Relaxed structures: Sn2GeSi2

Films of Sn2GeSi2 were cut with (001), (100) or (110) faces. Hydrogen caps every broken bond. Indices refer to the conventional cell of the ordered crystal (C2/m). The in-plane lattice was held at the bulk's, and all atoms relaxed.

Sn2GeSi2 (C2/m), relaxed in r2SCAN:
{"group": "C2/m", "cell": {"a": 21.662, "b": 4.18, "c": 5.963, "beta": 105.39}, "sites": [["Ge", "4i", 0.149, 0, 0.7915], ["Si", "4i", 0.0491, 0.5, 0.1469], ["Si", "4i", 0.1407, 0.5, 0.0027], ["Sn", "4i", 0.0536, 0, 0.4084], ["Sn", "4i", 0.2445, 0.5, 0.3445]]}

The (001) surface of Sn2GeSi2 (C2/m), 11.5 Å film, hydrogen-capped, relaxed in PBEsol:
30
Lattice="4.1691 0.0002 0 -2.0839 10.8009 0 0 0 26.3453" pbc="T T F"
H 2.09 7.124 6.972
H 2.091 9.914 6.992
H 1.343 4.728 7.286
H 2.803 4.722 7.31
H 0.006 1.153 7.809
Sn 2.09 8.515 7.996
Sn -0.002 4.505 8.332
Ge 0.006 1.986 9.124
Si 0.006 8.391 9.492
Si 2.091 1.471 10.318
Si 0.007 6.177 10.312
Si 0.005 10.066 11.15
Ge 2.092 5.669 11.519
Sn 2.089 3.154 12.287
Sn 2.09 9.74 12.643
Sn 2.09 7.134 13.702
Sn 0.005 2.919 14.058
Ge 0.002 0.404 14.826
Si 0.005 6.808 15.195
Si 0.003 4.602 16.027
Si 0.003 10.697 16.034
Si 0.004 8.483 16.853
Ge 2.088 4.087 17.222
Sn 2.096 1.568 18.013
Sn 2.089 8.359 18.349
H 2.088 4.92 18.536
H 3.46 1.351 19.036
H 0.751 1.346 19.059
H 2.089 6.96 19.354
H 2.089 9.75 19.374

The (100) surface of Sn2GeSi2 (C2/m), 10.4 Å film, hydrogen-capped, relaxed in PBEsol:
14
Lattice="4.1691 0.0015 0 -0.001 5.9434 0 0 0 23.9636" pbc="T T F"
H 0.001 2.938 6.34
H 2.085 0.223 6.684
Sn 0 3.805 7.838
Si 2.084 5.3 7.92
Si 2.085 0.763 9.788
Ge 0 2.066 9.811
Sn 2.084 5.299 11.95
Sn 0 3.503 12.014
Ge 2.085 0.793 14.152
Si 0 2.096 14.176
Si 0 3.502 16.043
Sn 2.084 4.997 16.126
H 0.001 2.636 17.279
H 2.084 5.864 17.624

The (100) surface of Sn2GeSi2 (C2/m), 10.4 Å film, hydrogen-capped, relaxed in r2SCAN:
14
Lattice="4.1802 0.0011 0 -0.0015 5.9637 0 0 0 23.9636" pbc="T T F"
H 0 2.958 6.333
H 2.091 0.213 6.686
Sn 0 3.82 7.826
Si 2.09 5.32 7.913
Si 2.091 0.765 9.782
Ge 0 2.076 9.805
Sn 0 3.52 12.013
Sn 2.09 5.313 11.951
Ge 2.091 0.793 14.159
Si 0 2.103 14.181
Si 0 3.513 16.051
Sn 2.09 5.012 16.138
H 0 2.656 17.277
H 2.089 5.874 17.63

The (110) surface of Sn2GeSi2 (C2/m), 8.2 Å film, hydrogen-capped, relaxed in PBEsol:
32
Lattice="5.9434 -0.0004 0 -2.8577 10.6228 0 0 0 23.5167" pbc="T T F"
H 1.013 1.769 6.576
H 1.701 5.522 7.087
H 4.797 3.077 7.2
H -0.076 10.349 7.24
Sn 2.027 1.158 7.833
H -1.034 7.544 8.192
H 1.661 9.316 8.311
Ge 3.815 2.99 8.4
Sn 2.476 5.245 8.61
Si 3.898 7.308 9.288
Si 2.51 9.189 9.551
Si 0.584 0.597 9.899
Si 5.163 2.479 10.309
Sn 0.678 4.609 10.66
Ge -0.762 6.737 11.221
Sn 0.954 8.706 11.562
Sn 2.127 0.283 11.955
Ge 3.843 2.252 12.296
Sn 2.404 4.38 12.857
Si 3.862 6.509 13.208
Si 2.498 8.392 13.618
Si -2.286 10.423 13.965
Si 5.127 1.68 14.229
Sn 0.606 3.744 14.907
Ge -0.733 5.999 15.116
H -1.437 10.296 15.206
H 4.116 1.445 15.325
Sn 1.055 7.831 15.684
H 4.228 5.911 16.316
H 0.3 9.263 16.277
H 1.38 3.467 16.43
H 2.068 7.22 16.941

The (110) surface of Sn2GeSi2 (C2/m), 8.2 Å film, hydrogen-capped, relaxed in r2SCAN:
32
Lattice="5.9637 -0.0026 0 -2.8713 10.6514 0 0 0 23.5167" pbc="T T F"
H 1.024 1.792 6.565
H 1.717 5.535 7.081
H 4.789 3.099 7.2
H -0.116 10.392 7.189
Sn 2.027 1.164 7.811
H -1.052 7.558 8.202
H 1.694 9.32 8.316
Ge 3.823 2.994 8.393
Sn 2.48 5.256 8.601
Si 3.911 7.322 9.289
Si 2.525 9.207 9.552
Si 0.585 0.601 9.89
Si 5.177 2.485 10.302
Sn 0.675 4.626 10.658
Ge -0.767 6.756 11.223
Sn 0.953 8.728 11.564
Sn 2.135 0.283 11.953
Ge 3.856 2.255 12.293
Sn 2.414 4.386 12.858
Si 3.875 6.524 13.215
Si 2.504 8.41 13.627
Si -2.307 10.455 13.965
Si 5.141 1.687 14.227
Sn 0.609 3.755 14.915
Ge -0.734 6.017 15.124
H -1.476 10.343 15.201
H 4.141 1.453 15.315
Sn 1.062 7.847 15.706
H 4.263 5.91 16.317
H 0.333 9.27 16.328
H 1.372 3.476 16.436
H 2.065 7.219 16.952
